Computed properties of HfZrMoIr (F-43m)

The starting structure is a calculated one from the Alexandria database (agm001384762).

Method
r2SCAN: meta-GGA DFT (our DFT code), gave the structure
HSE06: hybrid DFT (our DFT code), at the r2SCAN geometry
PBEsol: plane-wave DFT (our DFT code), relaxed for itself
HSEsol+SOC: hybrid DFT (our DFT code), at the r2SCAN geometry

Computing times, on virtual CPUs of a shared AMD EPYC server
Method | k-points | One run
r2SCAN (our DFT code) | 10×10×10 | 35 s on 1 CPU
r2SCAN (VASP) | 10×10×10 | not given
PBEsol (our DFT code) | 10×10×10 | 25 s on 1 CPU
r2SCAN+SOC (our DFT code) | 10×10×10 | 64 s on 1 CPU
TASK (VASP) | 10×10×10 | not given
HSE06 (our DFT code) | 10×10×10 | 1.9 min on 8 CPUs
HSEsol+SOC (our DFT code) | 10×10×10 | 3.4 min on 16 CPUs
PBEsol+DMFT (w2dynamics) | 8×8×8 | not given
One run is the wall time to compute the 4-atom cell from scratch, at fixed geometry with those k-points, plus any analysis of its bands, orbitals and charges, which differs between methods. DMFT's k-points and times are for primitive cells, which can have fewer atoms, and one run covers its bands and all the iterations of its loop.

The Fermi velocity is from interpolated bands, which at times puts it 10 to 20% too low. HSE06 tends to make a metal's bands too wide and its moments too large, so a GGA is often nearer to measurement. HSEsol+SOC tends to make a metal's bands too wide and its moments too large, so a GGA is often nearer to measurement. HSEsol is HSE06's screened hybrid on PBEsol in place of PBE. The density of states is a broadened average over interpolated bands, and can be 20% or more from the value at the Fermi level itself.

Structure
The crystal is cubic (F-43m). Its primitive cell in POSCAR format:
HfZrMoIr
1.0
0 3.2816 3.2816
3.2816 0 3.2816
3.2816 3.2816 0
Zr Mo Hf Ir
1 1 1 1
Direct
0.5 0.5 0.5
0.75 0.75 0.75
0 0 0
0.25 0.25 0.25

Properties
Formation energy (eV/atom): r2SCAN gives −0.598, PBEsol gives −0.546
Volume per atom (Å³): r2SCAN gives 17.67, PBEsol gives 17.26
Bulk modulus (GPa): PBEsol gives 200
Density of states at E_F (states/eV per atom): r2SCAN gives 0.82, HSE06 gives 0.65, PBEsol gives 0.83, HSEsol+SOC gives 0.69
Shear modulus (GPa): PBEsol gives 88
Debye temperature from elasticity (K): PBEsol gives 331
Highest phonon at Γ (cm⁻¹): PBEsol gives 201
Mean Fermi velocity (10⁵ m/s): r2SCAN gives 4.0, HSE06 gives 5.0, PBEsol gives 3.9, HSEsol+SOC gives 4.6

It has no band gap in r2SCAN. It has none in HSE06 or HSEsol+SOC either. Dynamical mean-field theory (PBEsol+DMFT in w2dynamics; U = 3.2 eV and J = 0.53 eV on Mo d) describes the paramagnet at 600 K. Such results depend on U and J. The paramagnet is a Fermi liquid. It has a mass enhancement of 1.1 and no large unscreened d moment.

Stability
At 0 K, PBEsol finds no imaginary vibration at the zone centre.